Relaxed structures: KMgCuSe2

In KMgCuSe2, a fraction x of the Cu atoms was replaced by Ag. Every composition used one cell of 10 atoms with 2 of these sites, and the atoms and the lattice relaxed.

KMgCuSe2 (P2/c), relaxed in r2SCAN (VASP):
{"group": "P2/c", "cell": {"a": 7.441, "b": 5.619, "c": 6.602, "beta": 107.67}, "sites": [["Cu", "2b", 0.5, 0.5, 0], ["K", "2e", 0, 0.2757, 0.25], ["Mg", "2f", 0.5, 0.0019, 0.75], ["Se", "4g", 0.274, 0.2179, 0.923]]}

K2Mg2CuAgSe4 (P-1), relaxed in r2SCAN (VASP):
{"group": "P-1", "cell": {"a": 5.92, "b": 6.401, "c": 7.538, "alpha": 109.69, "beta": 91.26, "gamma": 90.36}, "sites": [["Ag", "1f", 0.5, 0, 0.5], ["Cu", "1h", 0.5, 0.5, 0.5], ["K", "2i", 0.2721, 0.7418, 0.9941], ["Mg", "2i", 0.0006, 0.2487, 0.4992], ["Se", "2i", 0.2022, 0.0973, 0.7389], ["Se", "2i", 0.2185, 0.415, 0.2808]]}

KMgAgSe2 (P2/c), relaxed in r2SCAN (VASP):
{"group": "P2/c", "cell": {"a": 7.684, "b": 6.232, "c": 6.259, "beta": 112.18}, "sites": [["Ag", "2b", 0.5, 0.5, 0], ["K", "2e", 0, 0.2603, 0.25], ["Mg", "2f", 0.5, 0.0002, 0.25], ["Se", "4g", 0.2696, 0.203, 0.8929]]}
